Relaxed structures: TiSi

Biaxial strain was applied to TiSi in the (001) plane. Positive strain is tensile. The atoms and the rest of the lattice relaxed, so that the only stress is the imposed one.

TiSi (Cmmm), -1.5% biaxial strain in the (001) plane, relaxed in PBEsol (Quantum ESPRESSO):
{"group": "Cmmm", "cell": {"a": 3.567, "b": 4.051, "c": 3.835}, "sites": [["Si", "2d", 0, 0, 0.5], ["Ti", "2b", 0, 0.5, 0]]}

TiSi (Cmmm), -3% biaxial strain in the (001) plane, relaxed in PBEsol (Quantum ESPRESSO):
{"group": "Cmmm", "cell": {"a": 3.513, "b": 3.989, "c": 3.888}, "sites": [["Si", "2d", 0, 0, 0.5], ["Ti", "2b", 0, 0.5, 0]]}

TiSi (Cmmm), -4.5% biaxial strain in the (001) plane, relaxed in PBEsol (Quantum ESPRESSO):
{"group": "Cmmm", "cell": {"a": 3.458, "b": 3.927, "c": 3.945}, "sites": [["Si", "2d", 0, 0, 0.5], ["Ti", "2b", 0, 0.5, 0]]}

TiSi (Cmmm), -4.5% biaxial strain in the (001) plane, other dimensions held, relaxed in PBEsol (Quantum ESPRESSO):
{"group": "Cmmm", "cell": {"a": 3.458, "b": 3.927, "c": 3.79}, "sites": [["Si", "2d", 0, 0, 0.5], ["Ti", "2b", 0, 0.5, 0]]}
